Relaxed structures: VW2N3

Films of VW2N3 with (010) faces were cut to different thicknesses. Each has the bulk's composition, and bare surfaces. Indices refer to the conventional cell of the ordered crystal (Amm2). On the hexagonal axes of the simpler crystal in which V and W aren't told apart, (010) is of the type {11-20}. The in-plane lattice was held at the bulk's, and all atoms relaxed.

VW2N3 (Amm2), relaxed in PBE:
{"group": "Amm2", "cell": {"a": 2.81, "b": 2.847, "c": 14.707}, "sites": [["N", "2a", 0, 0, 0.1119], ["N", "2a", 0, 0, 0.4413], ["N", "2a", 0, 0, 0.7794], ["V", "2b", 0.5, 0, 0.3323], ["W", "2b", 0.5, 0, 0.6707], ["W", "2b", 0.5, 0, 0.9979]]}

The (010) surface of VW2N3 (Amm2), 4.3 Å film, relaxed in PBE:
18
Lattice="14.7062 0 0 0 2.8105 0 0 0 15.847" pbc="T T F"
N 0.93 0 6.597
N 5.736 0 6.558
N 10.667 0 6.598
W 12.127 1.405 6.623
V 2.326 1.405 6.738
W 7.261 1.405 6.652
N 3.294 0 7.923
N 8.293 0 7.923
N 13.139 0 7.923
W 0.079 1.405 7.923
W 4.898 1.405 7.923
V 9.852 1.405 7.923
V 2.326 1.405 9.109
N 10.667 0 9.249
W 7.261 1.405 9.195
W 12.127 1.405 9.224
N 0.93 0 9.25
N 5.736 0 9.289

The (010) surface of VW2N3 (Amm2), 5.7 Å film, relaxed in PBE:
24
Lattice="14.7062 0 0 0 2.8105 0 0 0 17.2704" pbc="T T F"
N 5.73 0 6.548
N 0.972 0 6.65
N 10.685 0 6.59
W 7.242 1.405 6.634
W 12.123 1.405 6.622
V 2.351 1.405 6.77
N 3.268 0 7.942
N 8.228 0 7.864
N 13.104 0 7.888
W 0.053 1.405 7.88
W 4.866 1.405 7.885
V 9.812 1.405 7.859
N 10.621 0 9.329
N 0.875 0 9.407
N 5.751 0 9.382
V 2.459 1.405 9.412
W 7.406 1.405 9.39
W 12.219 1.405 9.386
V 9.704 1.405 10.5
N 8.325 0 10.621
W 4.77 1.405 10.648
W 14.595 1.405 10.636
N 3.332 0 10.681
N 13.083 0 10.723

The (010) surface of VW2N3 (Amm2), 7.1 Å film, relaxed in PBE:
30
Lattice="14.7062 0 0 0 2.8105 0 0 0 18.6939" pbc="T T F"
N 5.736 0 6.546
N 0.957 0 6.639
N 10.669 0 6.609
W 7.267 1.405 6.614
W 12.115 1.405 6.589
V 2.342 1.405 6.731
N 3.271 0 7.936
N 8.235 0 7.909
N 13.082 0 7.902
W 0.039 1.405 7.868
W 4.87 1.405 7.866
V 9.82 1.405 7.898
N 0.838 0 9.347
N 5.714 0 9.347
N 10.615 0 9.347
V 2.481 1.405 9.347
W 7.401 1.405 9.347
W 12.227 1.405 9.347
N 3.271 0 10.758
N 8.235 0 10.785
N 13.082 0 10.792
W 0.039 1.405 10.825
W 4.87 1.405 10.827
V 9.82 1.405 10.795
V 2.342 1.405 11.963
N 0.957 0 12.055
N 5.736 0 12.148
N 10.669 0 12.085
W 7.267 1.405 12.08
W 12.115 1.405 12.105

The (010) surface of VW2N3 (Amm2), 8.5 Å film, relaxed in PBE:
36
Lattice="14.7062 0 0 0 2.8105 0 0 0 20.1174" pbc="T T F"
N 5.723 0 6.533
N 0.958 0 6.631
N 10.671 0 6.619
W 7.258 1.405 6.649
W 12.117 1.405 6.617
V 2.337 1.405 6.745
W 0.041 1.405 7.846
W 4.862 1.405 7.842
N 3.264 0 7.946
N 8.245 0 7.919
N 13.094 0 7.907
V 9.825 1.405 7.903
N 5.703 0 9.341
N 0.85 0 9.361
N 10.616 0 9.358
V 2.479 1.405 9.37
W 7.393 1.405 9.355
W 12.217 1.405 9.362
V 9.832 1.405 10.747
N 3.262 0 10.76
N 8.203 0 10.757
N 13.056 0 10.776
W 0.039 1.405 10.762
W 4.864 1.405 10.756
N 0.891 0 12.198
N 5.741 0 12.21
N 10.617 0 12.171
V 2.471 1.405 12.214
W 7.394 1.405 12.272
W 12.215 1.405 12.275
V 9.69 1.405 13.372
N 3.317 0 13.498
N 8.311 0 13.486
W 4.763 1.405 13.501
W 14.611 1.405 13.469
N 13.077 0 13.584
